Relaxed structures: Ba2PtNiO6

In Ba2PtNiO6, every O atom was replaced by S or Se. Each began in the structure of Ba2PtNiO6, and the atoms and the lattice relaxed within its symmetry.

Ba2PtNiO6 (Fm-3m), spin-polarized, relaxed in r2SCAN (VASP):
{"group": "Fm-3m", "cell": {"a": 8.046}, "sites": [["Ba", "8c", 0.25, 0.25, 0.25], ["Ni", "4a", 0, 0, 0], ["O", "24e", 0, 0, 0.2543], ["Pt", "4b", 0, 0, 0.5]]}

Ba2PtNiO6 (Fm-3m), spin-polarized, relaxed in PBEsol (VASP) (doubtful):
{"group": "Fm-3m", "cell": {"a": 7.935}, "sites": [["Ba", "8c", 0.25, 0.25, 0.25], ["Ni", "4a", 0, 0, 0], ["O", "24e", 0, 0, 0.2479], ["Pt", "4b", 0, 0, 0.5]]}

Ba2PtNiO6 (Fm-3m), spin-polarized, relaxed in r2SCAN-L (VASP):
{"group": "Fm-3m", "cell": {"a": 8.066}, "sites": [["Ba", "8c", 0.25, 0.25, 0.25], ["Ni", "4a", 0, 0, 0], ["O", "24e", 0, 0, 0.2531], ["Pt", "4b", 0, 0, 0.5]]}

Ba2PtNiS6 (Fm-3m), unstable to distortion according to a learned potential, relaxed in PBEsol (VASP):
{"group": "Fm-3m", "cell": {"a": 9.358}, "sites": [["Ba", "8c", 0.25, 0.25, 0.25], ["Ni", "4a", 0, 0, 0], ["Pt", "4b", 0, 0, 0.5], ["S", "24e", 0, 0, 0.2443]]}

Ba2PtNiSe6 (Fm-3m), unstable to distortion according to a learned potential, relaxed in PBEsol (VASP):
{"group": "Fm-3m", "cell": {"a": 9.822}, "sites": [["Ba", "8c", 0.25, 0.25, 0.25], ["Ni", "4a", 0, 0, 0], ["Pt", "4b", 0, 0, 0.5], ["Se", "24e", 0, 0, 0.244]]}

Ba2PtNiSe6 (Fm-3m), unstable to distortion according to a learned potential, relaxed in r2SCAN-L (VASP):
{"group": "Fm-3m", "cell": {"a": 9.987}, "sites": [["Ba", "8c", 0.25, 0.25, 0.25], ["Ni", "4a", 0, 0, 0], ["Pt", "4b", 0, 0, 0.5], ["Se", "24e", 0, 0, 0.2445]]}
